Relaxed structures: Sn2Ge5Si

Biaxial strain was applied to Sn2Ge5Si in the (0001) plane. Positive strain is tensile. The atoms and the rest of the lattice relaxed, so that the only stress is the imposed one.

Sn2Ge5Si (R3m), -1% biaxial strain in the (0001) plane, relaxed in PBEsol (VASP):
{"group": "R3m", "cell": {"a": 4.075, "c": 41.442}, "sites": [["Ge", "3a", 0, 0, 0.0061], ["Ge", "3a", 0, 0, 0.4371], ["Ge", "3a", 0, 0, 0.4968], ["Ge", "3a", 0, 0, 0.6918], ["Ge", "3a", 0, 0, 0.7513], ["Si", "3a", 0, 0, 0.1811], ["Sn", "3a", 0, 0, 0.2433], ["Sn", "3a", 0, 0, 0.9426]]}

Sn2Ge5Si (R3m), -2% biaxial strain in the (0001) plane, relaxed in PBEsol (VASP):
{"group": "R3m", "cell": {"a": 4.034, "c": 41.712}, "sites": [["Ge", "3a", 0, 0, 0.2488], ["Ge", "3a", 0, 0, 0.3079], ["Ge", "3a", 0, 0, 0.5035], ["Ge", "3a", 0, 0, 0.5628], ["Ge", "3a", 0, 0, 0.9939], ["Si", "3a", 0, 0, 0.8189], ["Sn", "3a", 0, 0, 0.057], ["Sn", "3a", 0, 0, 0.7571]]}

Sn2Ge5Si (R3m), -3% biaxial strain in the (0001) plane, relaxed in PBEsol (VASP):
{"group": "R3m", "cell": {"a": 3.993, "c": 42.079}, "sites": [["Ge", "3a", 0, 0, 0.249], ["Ge", "3a", 0, 0, 0.3074], ["Ge", "3a", 0, 0, 0.5039], ["Ge", "3a", 0, 0, 0.5626], ["Ge", "3a", 0, 0, 0.9937], ["Si", "3a", 0, 0, 0.8191], ["Sn", "3a", 0, 0, 0.0564], ["Sn", "3a", 0, 0, 0.7578]]}

Sn2Ge5Si (R3m), -3% biaxial strain in the (0001) plane, other dimensions held, relaxed in PBEsol (VASP):
{"group": "R3m", "cell": {"a": 3.993, "c": 41.24}, "sites": [["Ge", "3a", 0, 0, 0.2488], ["Ge", "3a", 0, 0, 0.3078], ["Ge", "3a", 0, 0, 0.5036], ["Ge", "3a", 0, 0, 0.5628], ["Ge", "3a", 0, 0, 0.9937], ["Si", "3a", 0, 0, 0.8191], ["Sn", "3a", 0, 0, 0.0568], ["Sn", "3a", 0, 0, 0.7574]]}
